Relaxed structures: YPtSb

In YPtSb, a fraction x of the Y atoms was replaced by Lu. Every composition used one cell of 12 atoms with 4 of these sites, and the atoms and the lattice relaxed.

Y3LuPt4Sb4 (P-43m), relaxed in LDA (GPAW):
{"group": "P-43m", "cell": {"a": 6.451}, "sites": [["Lu", "1b", 0.5, 0.5, 0.5], ["Pt", "4e", 0.2527, 0.2527, 0.2527], ["Sb", "1a", 0, 0, 0], ["Sb", "3c", 0, 0.5, 0.5], ["Y", "3d", 0, 0, 0.5]]}

YLuPt2Sb2 (P-4m2), relaxed in PBEsol (VASP):
{"group": "P-4m2", "cell": {"a": 4.59, "c": 6.491}, "sites": [["Lu", "1d", 0, 0, 0.5], ["Pt", "2g", 0, 0.5, 0.7452], ["Sb", "1a", 0, 0, 0], ["Sb", "1c", 0.5, 0.5, 0.5], ["Y", "1b", 0.5, 0.5, 0]]}

YLuPt2Sb2 (P-4m2), relaxed in LDA (GPAW):
{"group": "P-4m2", "cell": {"a": 4.547, "c": 6.431}, "sites": [["Lu", "1d", 0, 0, 0.5], ["Pt", "2g", 0, 0.5, 0.745], ["Sb", "1a", 0, 0, 0], ["Sb", "1c", 0.5, 0.5, 0.5], ["Y", "1b", 0.5, 0.5, 0]]}

YLu3Pt4Sb4 (P-43m), relaxed in LDA (GPAW):
{"group": "P-43m", "cell": {"a": 6.41}, "sites": [["Lu", "3c", 0, 0.5, 0.5], ["Pt", "4e", 0.2524, 0.2524, 0.7476], ["Sb", "1b", 0.5, 0.5, 0.5], ["Sb", "3d", 0, 0, 0.5], ["Y", "1a", 0, 0, 0]]}
